Relaxed structures from a DFT study of interstitial Mg in TeO2 (P41212)

They can include metastable forms and reference structures, such as a clean host or a free molecule. Learned potentials proposed many of the starting structures, and made any amorphous part.

A periodic cell (MgO32Te16, charge +2), relaxed in r2SCAN:
49
Lattice="-9.6885 0 0 0 -9.6885 0 -4.8443 -4.8443 7.7035" pbc="T T T"
O -2.93 -1.271 0.443
O -7.951 -5.963 0.541
O -3.104 -6.024 0.482
O -8.092 -1.411 0.503
Mg -7.168 -9.402 0.561
O -8.923 -8.627 1.349
O -3.994 -8.532 1.37
O -4.141 -3.597 1.397
O -9.106 -3.684 1.466
Te -7.552 -2.502 1.942
Te -2.549 -7.059 1.956
Te -2.576 -2.356 2.002
Te -7.395 -6.895 2.07
O -6.249 -10.233 2.267
O -11.034 -10.396 2.488
O -11.124 -5.398 2.51
O -6.192 -5.384 2.505
O -3.845 -11.405 3.229
O -3.84 -6.642 3.272
O -8.582 -11.549 3.385
O -8.687 -6.501 3.354
Te -5.058 -9.743 3.671
Te -9.878 -9.851 3.858
Te -4.94 -4.954 3.888
Te -9.957 -4.888 3.9
O -6.62 -8.377 4.239
O -11.402 -8.51 4.349
O -6.482 -3.57 4.329
O -11.59 -3.585 4.354
O -5.635 -10.789 5.143
O -10.409 -10.955 5.325
O -10.442 -5.999 5.327
O -5.542 -6.002 5.317
Te -7.104 -12.124 5.675
Te -11.989 -12.169 5.823
Te -11.989 -7.449 5.798
Te -7.142 -7.426 5.777
O -8.383 -9.046 6.247
O -8.182 -4.213 6.248
O -13.211 -9.066 6.297
O -13.218 -4.27 6.497
O -5.892 -12.599 7.109
O -5.945 -7.997 7.118
O -10.897 -12.929 7.175
O -10.8 -7.946 7.174
Te -5.022 -14.293 7.62
Te -14.423 -9.579 7.64
Te -9.521 -9.554 7.675
Te -9.214 -4.854 7.654

A periodic cell (MgO32Te16), relaxed in r2SCAN:
49
Lattice="-9.6885 0 0 0 -9.6885 0 -4.8443 -4.8443 7.7035" pbc="T T T"
O -2.964 -1.162 0.458
O -7.947 -1.114 0.513
O -3.422 -6.174 0.655
O -8.796 -3.656 1.221
O -4.155 -3.453 1.25
O -4.126 -8.634 1.387
Mg -5.288 -7.045 1.405
O -9.23 -8.483 1.501
Te -7.391 -2.279 1.892
Te -2.535 -2.317 1.914
Te -2.427 -7.116 2.003
Te -8.07 -6.83 1.988
O -6.023 -5.437 2.398
O -11.03 -10.383 2.523
O -6.181 -10.347 2.458
O -11.208 -5.503 2.683
O -3.875 -6.806 3.194
O -8.602 -11.52 3.287
O -3.754 -11.543 3.252
Te -4.973 -9.854 3.814
Te -9.778 -9.835 3.811
Te -4.938 -4.905 3.832
O -8.61 -6.873 3.933
Te -9.828 -4.996 3.969
O -11.348 -8.288 4.223
O -6.525 -3.674 4.308
O -6.457 -8.528 4.367
O -11.108 -3.534 4.453
O -5.51 -10.985 5.245
O -5.429 -6.016 5.258
O -10.341 -10.731 5.373
O -10.51 -5.907 5.475
Te -7.094 -12.267 5.745
Te -7.04 -7.394 5.745
Te -12.058 -7.317 5.672
Te -11.905 -12.128 5.895
O -13.313 -8.923 5.984
O -8.373 -8.968 6.214
O -8.378 -4.261 6.198
O -13.208 -4.067 6.392
O -10.946 -7.932 7.1
O -6.019 -12.798 7.178
O -5.899 -8.015 7.164
O -10.69 -12.734 7.258
Te -14.234 -9.603 7.511
O -12.549 -10.892 7.564
Te -9.613 -9.378 7.55
Te -9.45 -4.888 7.63
Te -14.393 -14.421 7.682

A periodic cell (MgO32Te16, charge -2), relaxed in r2SCAN:
49
Lattice="-9.6885 0 0 0 -9.6885 0 -4.8443 -4.8443 7.7035" pbc="T T T"
Te -9.62 -9.59 0.011
Te -4.591 -0.088 0.042
O -3.615 -6.222 0.534
O -2.939 -1.197 0.516
O -8.048 -1.156 0.564
O -8.77 -3.724 1.235
O -4.132 -3.503 1.313
Mg -5.219 -7.103 1.399
O -1.596 -4.838 1.402
O -4.164 -8.706 1.53
O -9.214 -8.51 1.522
Te -8.014 -6.881 1.89
Te -2.134 -6.546 1.944
Te -7.44 -2.324 1.928
Te -2.5 -2.344 1.961
O -5.953 -5.474 2.377
O -6.227 -10.362 2.488
O -11.023 -10.365 2.569
O -3.598 -6.373 3.2
O -8.645 -11.575 3.309
O -3.775 -11.538 3.252
Te -4.964 -9.889 3.801
Te -4.917 -4.815 3.808
Te -9.8 -9.842 3.896
Te -9.973 -5.21 3.943
O -8.421 -6.983 3.979
O -6.646 -3.719 4.334
O -6.403 -8.527 4.433
O -11.25 -8.374 4.377
O -11.366 -3.813 4.444
O -5.549 -11.027 5.194
O -5.432 -6.01 5.16
O -10.313 -10.877 5.379
Te -7.157 -7.284 5.6
Te -11.984 -7.305 5.748
O -10.277 -6.027 5.666
Te -7.166 -12.319 5.784
Te -11.959 -12.257 5.966
O -13.261 -8.851 6.07
O -8.387 -8.914 6.244
O -8.282 -4.25 6.396
O -13.226 -4.166 6.43
O -5.951 -12.756 7.157
O -5.875 -7.84 7.157
O -10.686 -12.866 7.26
O -10.993 -7.889 7.258
Te -4.793 -9.394 7.481
O -12.636 -11.182 7.574
Te -9.591 -9.42 7.593

A periodic cell (MgO32Te16, charge -3, atomic moments summing to 0.7 μB), relaxed in r2SCAN:
49
Lattice="-9.6885 0 0 0 -9.6885 0 -4.8443 -4.8443 7.7035" pbc="T T T"
Te -4.622 -0.061 0.065
O -3.564 -6.244 0.527
O -7.994 -1.251 0.452
O -2.936 -1.127 0.558
O -8.747 -3.746 1.23
O -4.07 -3.483 1.226
Mg -5.21 -7.034 1.442
O -1.566 -4.83 1.401
O -9.354 -8.829 1.55
O -4.22 -8.685 1.569
Te -8.036 -6.814 1.87
Te -7.444 -2.354 1.9
Te -2.059 -6.545 1.968
Te -2.533 -2.323 1.975
O -5.791 -5.326 2.33
O -6.293 -10.347 2.515
O -11.207 -10.394 2.759
O -8.722 -11.601 3.214
O -3.905 -11.599 3.202
O -3.521 -6.345 3.213
Te -4.997 -9.895 3.806
Te -4.838 -4.773 3.825
Te -9.808 -9.85 3.875
O -8.358 -6.885 4.022
Te -9.954 -5.154 3.96
O -6.415 -8.532 4.445
O -11.203 -8.327 4.393
O -11.368 -3.832 4.425
O -6.623 -3.73 4.357
O -5.412 -6.057 5.065
O -5.554 -11.019 5.22
O -10.253 -10.86 5.404
Te -7.162 -7.237 5.567
O -10.277 -5.996 5.671
Te -7.158 -12.333 5.809
Te -11.979 -7.301 5.768
Te -11.986 -12.251 5.988
O -13.264 -8.833 6.068
O -8.383 -8.897 6.2
O -13.216 -4.153 6.445
O -8.317 -4.234 6.409
O -5.961 -12.81 7.168
O -10.972 -7.919 7.25
O -5.85 -7.818 7.192
O -10.69 -12.856 7.284
O -12.666 -11.192 7.527
Te -4.821 -9.373 7.476
Te -9.554 -9.447 7.563
Te -14.489 -4.881 7.673

A periodic cell (MgO32Te16, charge -1, atomic moments summing to 0.7 μB), relaxed in r2SCAN:
49
Lattice="-9.6885 0 0 0 -9.6885 0 -4.8443 -4.8443 7.7035" pbc="T T T"
Te -9.623 -9.595 0.007
Te -4.569 -0.116 0.037
O -3.629 -6.282 0.443
O -8.077 -1.173 0.564
O -2.906 -1.157 0.553
Mg -5.359 -7.098 1.155
O -8.756 -3.76 1.327
O -4.118 -3.494 1.28
O -4.216 -8.652 1.499
O -9.242 -8.51 1.521
O -1.536 -5.099 1.638
Te -2.324 -6.776 1.766
Te -7.997 -6.916 1.938
Te -7.438 -2.304 1.948
Te -2.502 -2.336 1.983
O -5.904 -5.531 2.323
O -6.255 -10.343 2.501
O -11.039 -10.378 2.597
O -3.795 -11.531 3.245
O -3.496 -6.416 3.237
O -8.655 -11.578 3.336
Te -4.996 -9.872 3.82
Te -4.88 -4.891 3.76
Te -9.807 -9.843 3.904
O -8.291 -6.781 4.047
Te -9.853 -4.991 4.038
O -6.608 -3.773 4.328
O -11.242 -8.316 4.366
O -11.284 -3.696 4.402
O -6.471 -8.6 4.488
O -5.38 -6.094 5.112
O -5.523 -11.047 5.213
O -10.348 -10.832 5.408
Te -7.12 -7.262 5.611
O -10.359 -5.947 5.601
Te -7.134 -12.323 5.738
Te -12.041 -7.29 5.715
Te -11.983 -12.209 5.971
O -13.252 -8.859 6.119
O -8.496 -8.819 6.18
O -8.279 -4.282 6.372
O -13.251 -4.146 6.415
O -10.693 -12.941 7.171
O -5.985 -12.74 7.183
O -10.996 -7.811 7.241
O -5.887 -7.936 7.268
Te -9.673 -9.308 7.546
Te -4.756 -9.42 7.55
O -12.457 -11.155 7.652

A periodic cell (MgO32Te16, charge +1, atomic moments summing to 0.7 μB), relaxed in r2SCAN:
49
Lattice="-9.6885 0 0 0 -9.6885 0 -4.8443 -4.8443 7.7035" pbc="T T T"
O -7.891 -6.126 0.031
O -2.98 -1.198 0.433
O -8.011 -1.16 0.524
O -3.323 -6.172 0.634
Mg -5.111 -6.999 1.35
O -8.843 -3.728 1.303
O -4.174 -3.467 1.289
O -4.088 -8.652 1.396
O -9.22 -8.471 1.476
Te -7.426 -2.293 1.915
Te -2.548 -2.308 1.931
Te -2.331 -7.081 2.001
Te -7.924 -6.995 1.952
O -6.012 -5.526 2.404
O -11.033 -10.382 2.498
O -6.218 -10.348 2.463
O -11.055 -5.459 2.57
O -3.772 -6.744 3.191
O -8.628 -11.54 3.315
O -3.771 -11.513 3.261
O -8.698 -6.758 3.743
Te -9.802 -9.851 3.82
Te -4.989 -9.852 3.801
Te -4.936 -4.893 3.814
Te -9.843 -4.917 3.998
O -11.362 -8.334 4.247
O -6.473 -8.471 4.345
O -6.536 -3.688 4.298
O -11.264 -3.558 4.461
O -5.542 -10.962 5.242
O -5.385 -6.007 5.256
O -10.347 -10.759 5.372
O -10.512 -5.933 5.431
Te -7.101 -12.268 5.736
Te -12.063 -7.342 5.68
Te -7.013 -7.337 5.734
Te -11.938 -12.155 5.921
O -13.286 -8.981 6.069
O -8.352 -8.903 6.219
O -8.406 -4.264 6.203
O -13.177 -4.092 6.402
O -10.927 -7.919 7.112
O -6 -12.806 7.15
O -5.888 -7.915 7.157
O -10.711 -12.705 7.288
Te -14.338 -9.56 7.539
Te -9.597 -9.339 7.535
Te -14.412 -14.432 7.658
Te -9.443 -4.904 7.653

A periodic cell (MgO32Te16, charge -4), relaxed in r2SCAN:
49
Lattice="-9.6885 0 0 0 -9.6885 0 -4.8443 -4.8443 7.7035" pbc="T T T"
Mg -8.424 -9.189 0.012
Te -4.711 -4.82 0.001
Te -9.454 -4.77 0.1
Te -1.323 -0.344 0.11
O -3.103 -6.174 0.394
O -7.695 -1.249 0.409
O -3.944 -1.547 0.468
O -7.952 -5.955 0.683
O -4.139 -8.499 1.408
O -8.886 -3.479 1.379
O -4.035 -3.87 1.459
O -8.706 -8.384 1.74
Te -2.478 -7.256 1.798
Te -2.544 -2.173 1.777
Te -7.253 -2.279 1.884
Te -7.346 -7.132 2.102
O -6.108 -10.188 2.338
O -10.746 -5.579 2.397
O -6.112 -5.288 2.514
O -10.961 -10.52 2.936
O -3.767 -11.347 3.169
O -3.566 -6.616 3.19
O -8.364 -11.442 3.32
O -8.367 -6.456 3.558
Te -4.947 -9.633 3.709
Te -4.831 -4.881 3.799
Te -9.777 -4.925 3.885
Te -9.655 -9.899 4.075
O -11.345 -3.574 4.181
O -6.562 -8.467 4.273
O -11.292 -8.542 4.513
O -6.395 -3.732 4.617
O -5.263 -6.285 5.035
O -5.452 -10.829 5.072
O -10.428 -5.988 5.302
O -10.116 -11.063 5.474
Te -12.123 -12.216 5.56
Te -6.915 -12.032 5.811
Te -6.923 -7.178 5.772
O -3.701 -3.948 5.819
Te -11.986 -7.475 5.87
O -13.189 -9.085 6.33
O -8.512 -9 6.317
O -8.617 -3.971 6.299
O -5.991 -8.247 7.003
O -11.392 -12.89 7.195
O -5.735 -12.177 7.213
O -10.897 -8.036 7.295
Te -9.675 -14.407 7.644

A periodic cell (MgO32Te16, charge +2), relaxed in HSE06:
49
Lattice="-9.6885 0 0 0 -9.6885 0 -4.8443 -4.8443 7.7035" pbc="T T T"
O -7.967 -5.956 0.544
O -3.107 -6.018 0.487
O -8.087 -1.411 0.495
O -2.947 -1.273 0.453
Mg -7.162 -9.394 0.581
O -8.922 -8.624 1.326
O -3.975 -8.529 1.368
O -4.124 -3.594 1.391
O -9.104 -3.681 1.459
Te -7.576 -2.49 1.933
Te -2.559 -7.039 1.958
Te -2.586 -2.346 2.01
Te -7.413 -6.871 2.067
O -6.232 -10.226 2.261
O -11.033 -10.407 2.49
O -11.115 -5.412 2.52
O -6.191 -5.396 2.504
O -3.838 -11.393 3.227
O -3.837 -6.63 3.27
O -8.59 -11.537 3.372
O -8.678 -6.489 3.354
Te -5.071 -9.749 3.669
Te -9.893 -9.87 3.857
Te -4.948 -4.968 3.89
Te -9.965 -4.905 3.913
O -6.615 -8.387 4.24
O -6.476 -3.573 4.328
O -11.392 -8.52 4.365
O -11.57 -3.594 4.374
O -5.648 -10.795 5.129
O -10.425 -10.962 5.324
O -10.445 -6.01 5.328
O -5.552 -6.011 5.299
Te -7.093 -12.139 5.666
Te -11.98 -12.181 5.83
Te -11.97 -7.464 5.81
Te -7.129 -7.444 5.769
O -8.378 -9.032 6.248
O -13.218 -9.049 6.303
O -8.186 -4.2 6.256
O -13.238 -4.269 6.479
O -5.893 -12.603 7.101
O -5.956 -8.009 7.118
O -10.922 -12.929 7.196
O -10.795 -7.964 7.176
Te -5.015 -14.285 7.609
Te -14.416 -9.568 7.637
Te -9.498 -9.537 7.674
Te -9.191 -4.836 7.661

A periodic cell (MgO32Te16, charge +1, net moment 1 μB), relaxed in HSE06:
49
Lattice="-9.6885 0 0 0 -9.6885 0 -4.8443 -4.8443 7.7035" pbc="T T T"
O -7.948 -6.112 0.047
O -2.994 -1.188 0.447
O -8.024 -1.146 0.532
O -3.312 -6.18 0.656
Mg -5.131 -6.998 1.331
O -8.841 -3.709 1.288
O -4.154 -3.466 1.288
O -4.109 -8.646 1.414
O -9.204 -8.451 1.451
Te -7.953 -6.984 1.935
Te -7.443 -2.275 1.914
Te -2.55 -2.29 1.938
Te -2.346 -7.068 2.017
O -5.981 -5.518 2.401
O -11.022 -10.39 2.502
O -6.216 -10.36 2.461
O -11.058 -5.455 2.57
O -3.747 -6.735 3.227
O -8.624 -11.521 3.314
O -3.765 -11.497 3.259
O -8.772 -6.777 3.699
Te -9.805 -9.861 3.823
Te -5.012 -9.859 3.802
Te -4.939 -4.897 3.816
Te -9.844 -4.969 3.994
O -6.483 -8.482 4.342
O -11.36 -8.358 4.272
O -6.523 -3.692 4.301
O -11.249 -3.574 4.468
O -5.559 -10.964 5.233
O -5.399 -6.012 5.243
O -10.341 -10.772 5.358
O -10.518 -5.955 5.424
Te -7.083 -12.28 5.737
Te -12.054 -7.365 5.683
Te -6.994 -7.35 5.731
Te -11.904 -12.18 5.897
O -13.279 -8.981 6.088
O -8.363 -8.889 6.221
O -8.392 -4.244 6.232
O -13.17 -4.091 6.385
O -5.983 -12.81 7.136
O -10.92 -7.924 7.12
O -5.9 -7.914 7.141
O -10.718 -12.696 7.287
Te -14.317 -9.563 7.548
Te -9.587 -9.314 7.54
Te -14.389 -14.413 7.641
Te -9.422 -4.891 7.666

A periodic cell (MgO32Te16), relaxed in HSE06:
49
Lattice="-9.6885 0 0 0 -9.6885 0 -4.8443 -4.8443 7.7035" pbc="T T T"
O -7.97 -1.12 0.529
O -2.984 -1.137 0.462
O -3.404 -6.172 0.679
O -8.723 -3.679 1.199
O -4.159 -3.438 1.235
Mg -5.334 -7.029 1.348
O -4.171 -8.614 1.409
O -9.228 -8.528 1.503
Te -7.4 -2.267 1.903
Te -2.56 -2.3 1.909
Te -2.437 -7.097 2.017
Te -8.105 -6.911 1.983
O -6.003 -5.467 2.429
O -11.031 -10.398 2.523
O -6.215 -10.343 2.491
O -11.149 -5.511 2.642
O -3.768 -11.518 3.229
O -8.623 -11.536 3.279
O -3.815 -6.769 3.26
Te -9.796 -9.86 3.811
Te -5.004 -9.838 3.822
O -8.735 -6.899 3.799
Te -4.936 -4.926 3.849
Te -9.847 -4.995 3.977
O -11.33 -8.318 4.247
O -6.497 -3.68 4.34
O -6.456 -8.523 4.385
O -11.119 -3.579 4.437
O -5.503 -10.972 5.256
O -5.423 -6.024 5.277
O -10.362 -10.762 5.357
O -10.474 -5.934 5.468
Te -12.041 -7.328 5.659
Te -7.058 -12.267 5.762
Te -6.996 -7.407 5.786
Te -11.895 -12.129 5.872
O -13.36 -8.846 5.972
O -8.406 -8.939 6.205
O -8.377 -4.214 6.238
O -13.206 -4.059 6.418
O -10.963 -7.948 7.106
O -5.991 -12.794 7.185
O -10.714 -12.722 7.238
O -5.948 -8.004 7.2
O -12.48 -10.804 7.454
Te -14.115 -9.656 7.515
Te -9.618 -9.349 7.543
Te -9.438 -4.865 7.643
Te -14.382 -14.438 7.672

A periodic cell (MgO32Te16, charge -1, net moment 1 μB), relaxed in HSE06:
49
Lattice="-9.6885 0 0 0 -9.6885 0 -4.8443 -4.8443 7.7035" pbc="T T T"
Te -9.631 -9.544 0.061
O -3.686 -6.237 0.416
O -8.132 -1.151 0.635
O -2.882 -1.121 0.582
Mg -5.47 -7.063 0.923
O -4.127 -3.451 1.292
O -4.285 -8.596 1.409
O -8.776 -3.755 1.403
O -1.49 -5.191 1.546
O -9.297 -8.462 1.566
Te -2.403 -6.802 1.702
Te -7.451 -2.271 1.982
Te -2.491 -2.319 1.985
Te -7.967 -6.944 2.052
O -5.904 -5.582 2.315
O -6.236 -10.351 2.517
O -10.992 -10.413 2.599
O -3.759 -11.486 3.249
O -3.429 -6.364 3.239
O -8.603 -11.546 3.398
Te -4.887 -4.952 3.742
Te -4.992 -9.915 3.839
Te -9.824 -9.838 3.934
Te -9.937 -4.904 4.012
O -8.238 -6.851 4.055
O -6.591 -3.803 4.32
O -11.375 -3.673 4.256
O -11.271 -8.357 4.393
O -6.459 -8.713 4.64
O -5.383 -6.171 5.074
O -5.482 -11.123 5.189
O -10.379 -10.841 5.4
O -10.422 -5.911 5.527
Te -7.101 -7.292 5.619
Te -7.109 -12.355 5.718
Te -12.065 -7.294 5.712
Te -11.985 -12.184 5.984
O -13.247 -8.827 6.194
O -8.563 -8.751 6.189
O -8.209 -4.315 6.355
O -13.261 -4.098 6.486
O -10.635 -13.047 6.977
O -5.999 -12.731 7.192
O -10.999 -7.728 7.241
O -5.912 -7.965 7.354
Te -14.448 -9.407 7.627
Te -9.712 -9.216 7.562
O -12.147 -11.197 7.666
Te -9.368 -4.959 7.695

A periodic cell (MgO32Te16, charge -2), relaxed in HSE06:
49
Lattice="-9.6885 0 0 0 -9.6885 0 -4.8443 -4.8443 7.7035" pbc="T T T"
Te -9.6 -9.591 0.01
Te -4.584 -0.07 0.039
O -3.586 -6.194 0.536
O -2.951 -1.17 0.53
O -8.053 -1.159 0.574
O -8.752 -3.718 1.251
O -4.113 -3.494 1.3
Mg -5.219 -7.096 1.366
O -1.573 -4.814 1.439
O -4.189 -8.696 1.525
O -9.186 -8.512 1.505
Te -8.017 -6.891 1.854
Te -2.143 -6.509 1.941
Te -7.457 -2.311 1.945
Te -2.52 -2.312 1.96
O -5.934 -5.457 2.341
O -6.226 -10.372 2.504
O -11.037 -10.366 2.587
O -3.787 -11.539 3.25
O -3.573 -6.339 3.199
O -8.653 -11.558 3.311
Te -4.986 -9.907 3.822
Te -4.931 -4.832 3.787
Te -9.826 -9.852 3.911
Te -9.997 -5.205 3.945
O -8.372 -7.009 3.969
O -6.64 -3.719 4.334
O -11.25 -8.387 4.393
O -6.4 -8.57 4.473
O -11.348 -3.85 4.455
O -5.459 -6.031 5.107
O -5.551 -11.041 5.207
O -10.329 -10.873 5.385
Te -7.192 -7.283 5.546
O -10.255 -6.067 5.642
Te -7.146 -12.34 5.786
Te -11.96 -7.318 5.759
Te -11.963 -12.279 5.975
O -13.262 -8.819 6.109
O -8.424 -8.886 6.231
O -13.218 -4.185 6.423
O -8.284 -4.24 6.398
O -5.942 -12.792 7.149
O -10.671 -12.881 7.24
O -5.887 -7.818 7.183
O -10.984 -7.892 7.267
Te -4.819 -9.327 7.499
O -12.646 -11.257 7.559
Te -9.585 -9.399 7.597

A periodic cell (MgO32Te16, charge +1, net moment 1 μB), relaxed in HSE06:
49
Lattice="-9.6885 0 0 0 -9.6885 0 -4.8443 -4.8443 7.7035" pbc="T T T"
O -7.801 -5.929 0.153
O -3.057 -5.969 0.516
O -8.04 -1.293 0.513
O -2.947 -1.226 0.485
Mg -7.201 -9.21 0.803
O -9.062 -8.596 1.316
O -4.024 -8.471 1.348
O -8.955 -3.713 1.34
O -4.145 -3.566 1.357
Te -2.533 -7.059 1.949
Te -7.532 -2.451 1.896
Te -7.632 -6.645 2.037
Te -2.586 -2.344 2.009
O -6.241 -10.195 2.321
O -6.15 -5.367 2.43
O -11.055 -10.407 2.522
O -10.953 -5.566 2.572
O -3.845 -11.417 3.221
O -8.604 -11.557 3.321
O -3.782 -6.59 3.272
Te -5.083 -9.731 3.738
O -8.576 -6.57 3.816
Te -9.882 -9.877 3.865
Te -4.955 -4.967 3.858
Te -9.866 -4.995 4.003
O -6.595 -8.483 4.328
O -11.327 -8.439 4.341
O -6.539 -3.624 4.327
O -11.515 -3.625 4.358
O -5.63 -10.875 5.142
O -5.548 -6.044 5.243
O -10.422 -10.948 5.33
O -10.49 -5.953 5.483
Te -7.131 -12.172 5.658
Te -11.998 -12.221 5.803
Te -7.122 -7.461 5.802
Te -11.979 -7.427 5.786
O -13.342 -8.982 6.084
O -8.43 -9.02 6.246
O -8.27 -4.206 6.254
O -13.311 -4.227 6.427
O -5.986 -12.665 7.11
O -10.953 -12.982 7.179
O -10.911 -8.051 7.193
O -5.955 -8.032 7.16
Te -14.327 -9.615 7.543
Te -5.032 -14.328 7.582
Te -9.511 -9.565 7.685
Te -9.253 -4.835 7.69

A periodic cell (MgO32Te16, charge -3, net moment 1 μB), relaxed in HSE06:
49
Lattice="-9.6885 0 0 0 -9.6885 0 -4.8443 -4.8443 7.7035" pbc="T T T"
Te -4.595 -0.053 0.061
O -8.013 -1.261 0.449
O -3.536 -6.209 0.543
O -2.93 -1.101 0.588
O -8.692 -3.777 1.227
O -4.055 -3.472 1.193
Mg -5.223 -7.04 1.399
O -1.526 -4.815 1.439
O -9.417 -8.893 1.565
O -4.241 -8.672 1.557
Te -8.04 -6.834 1.87
Te -7.464 -2.334 1.902
Te -2.072 -6.513 1.962
Te -2.554 -2.312 1.986
O -5.786 -5.326 2.306
O -6.308 -10.344 2.527
O -11.283 -10.419 2.849
O -8.754 -11.587 3.185
O -3.947 -11.627 3.187
O -3.504 -6.308 3.219
Te -5.011 -9.926 3.806
Te -4.852 -4.791 3.804
Te -9.843 -9.861 3.879
O -8.307 -6.896 4.016
Te -10.001 -5.148 3.963
O -6.62 -3.72 4.345
O -11.2 -8.316 4.394
O -11.384 -3.838 4.425
O -6.368 -8.55 4.484
O -5.44 -6.054 5.04
O -5.568 -11.036 5.218
O -10.258 -10.855 5.413
Te -7.16 -7.247 5.542
O -10.272 -6.004 5.661
Te -7.137 -12.345 5.798
Te -11.961 -7.308 5.771
Te -11.981 -12.249 6.01
O -13.256 -8.82 6.079
O -8.386 -8.894 6.188
O -8.301 -4.235 6.416
O -13.207 -4.127 6.467
O -5.953 -12.825 7.152
O -10.956 -7.927 7.236
O -5.83 -7.804 7.221
O -10.672 -12.867 7.256
O -12.63 -11.195 7.531
Te -9.542 -9.432 7.549
Te -4.806 -9.34 7.483
Te -14.484 -4.873 7.657

A periodic cell (MgO32Te16, charge -4), relaxed in HSE06:
49
Lattice="-9.6885 0 0 0 -9.6885 0 -4.8443 -4.8443 7.7035" pbc="T T T"
Mg -8.428 -9.198 0.012
Te -4.697 -4.802 0.008
Te -9.437 -4.754 0.096
Te -1.312 -0.362 0.112
O -3.116 -6.167 0.406
O -7.7 -1.255 0.411
O -3.939 -1.534 0.466
O -7.957 -5.951 0.685
O -4.125 -8.503 1.404
O -8.879 -3.482 1.376
O -4.032 -3.856 1.458
O -8.699 -8.379 1.728
Te -2.497 -7.239 1.802
Te -2.543 -2.134 1.776
Te -7.266 -2.269 1.885
Te -7.368 -7.121 2.093
O -6.11 -10.199 2.344
O -10.758 -5.6 2.414
O -6.112 -5.282 2.512
O -10.951 -10.541 2.936
O -3.76 -11.315 3.156
O -3.577 -6.607 3.181
O -8.362 -11.431 3.314
O -8.366 -6.448 3.548
Te -4.967 -9.641 3.71
Te -4.854 -4.883 3.795
Te -9.796 -4.947 3.888
Te -9.665 -9.916 4.078
O -11.336 -3.589 4.202
O -6.548 -8.471 4.28
O -11.281 -8.547 4.515
O -6.384 -3.726 4.613
O -5.282 -6.278 5.027
O -5.463 -10.831 5.069
O -10.432 -6.004 5.3
O -10.117 -11.055 5.474
Te -12.121 -12.243 5.57
Te -6.905 -12.04 5.805
Te -6.903 -7.189 5.769
O -3.71 -3.941 5.824
Te -11.968 -7.491 5.867
O -13.18 -9.083 6.336
O -8.512 -8.987 6.326
O -8.611 -3.976 6.305
O -5.97 -8.249 6.989
O -11.403 -12.892 7.196
O -5.758 -12.182 7.211
O -10.896 -8.041 7.289
Te -9.65 -14.403 7.649

A periodic cell (MgO32Te16, charge +2), relaxed in DD-RSH-CAM:
49
Lattice="-9.6885 0 0 0 -9.6885 0 -4.8443 -4.8443 7.7035" pbc="T T T"
O -3.104 -5.979 0.517
O -8.069 -1.387 0.516
O -2.941 -1.242 0.487
Mg -7.151 -9.383 0.605
O -7.985 -5.92 0.578
O -8.912 -8.605 1.295
O -3.962 -8.497 1.344
O -9.108 -3.648 1.428
O -4.115 -3.556 1.354
Te -7.613 -2.479 1.928
Te -2.575 -7.01 1.954
Te -2.61 -2.323 2.008
Te -7.424 -6.845 2.065
O -6.239 -10.2 2.267
O -11.058 -10.425 2.526
O -11.125 -5.429 2.548
O -6.207 -5.408 2.525
O -3.864 -11.37 3.19
O -3.854 -6.601 3.233
O -8.622 -11.523 3.339
O -8.682 -6.463 3.33
Te -5.099 -9.755 3.671
Te -9.921 -9.905 3.869
Te -4.97 -4.993 3.885
Te -9.984 -4.925 3.918
O -6.615 -8.42 4.268
O -11.383 -8.565 4.404
O -11.555 -3.638 4.412
O -6.478 -3.61 4.356
O -5.667 -10.83 5.082
O -10.441 -11.01 5.304
O -10.446 -6.055 5.292
O -5.559 -6.048 5.262
Te -7.068 -12.162 5.664
Te -11.964 -12.217 5.83
Te -11.946 -7.485 5.805
Te -7.11 -7.466 5.77
O -13.195 -9.03 6.342
O -8.354 -9.015 6.277
O -8.165 -4.183 6.296
O -13.238 -4.277 6.48
O -5.864 -12.605 7.064
O -10.771 -7.979 7.146
O -5.932 -8.017 7.086
O -10.947 -12.949 7.205
Te -4.992 -14.258 7.602
Te -14.398 -9.545 7.637
Te -9.162 -14.512 7.679
Te -9.474 -9.513 7.675

A periodic cell (MgO32Te16, charge +1, net moment 1 μB), relaxed in DD-RSH-CAM:
49
Lattice="-9.6885 0 0 0 -9.6885 0 -4.8443 -4.8443 7.7035" pbc="T T T"
O -8.009 -6.077 0.092
O -2.988 -1.147 0.483
O -8.02 -1.092 0.572
O -3.327 -6.161 0.695
Mg -5.142 -6.98 1.288
O -8.844 -3.651 1.258
O -4.14 -3.422 1.258
O -4.115 -8.616 1.406
O -9.206 -8.408 1.408
Te -7.985 -6.965 1.908
Te -2.564 -2.263 1.938
Te -7.463 -2.24 1.912
Te -2.375 -7.052 2.031
O -5.944 -5.531 2.392
O -11.033 -10.404 2.525
O -6.22 -10.374 2.483
O -11.096 -5.468 2.609
O -3.769 -11.467 3.234
O -3.742 -6.736 3.245
O -8.635 -11.493 3.29
O -8.884 -6.831 3.646
Te -9.824 -9.879 3.825
Te -5.035 -9.873 3.81
Te -4.935 -4.935 3.812
Te -9.853 -5.047 3.986
O -11.357 -8.406 4.314
O -6.5 -3.737 4.314
O -6.483 -8.517 4.368
O -11.224 -3.612 4.506
O -5.567 -10.994 5.201
O -5.422 -6.051 5.203
O -10.338 -10.819 5.328
O -10.522 -5.997 5.416
Te -7.049 -12.314 5.716
Te -12.037 -7.395 5.69
Te -6.978 -7.361 5.72
Te -11.856 -12.209 5.878
O -13.274 -8.967 6.121
O -8.363 -8.86 6.243
O -8.357 -4.228 6.276
O -13.138 -4.084 6.404
O -5.942 -12.824 7.09
O -10.92 -7.94 7.115
O -5.897 -7.888 7.115
O -10.71 -12.683 7.28
Te -9.572 -9.279 7.547
Te -14.36 -14.386 7.631
Te -14.308 -9.533 7.559
Te -9.378 -4.874 7.679
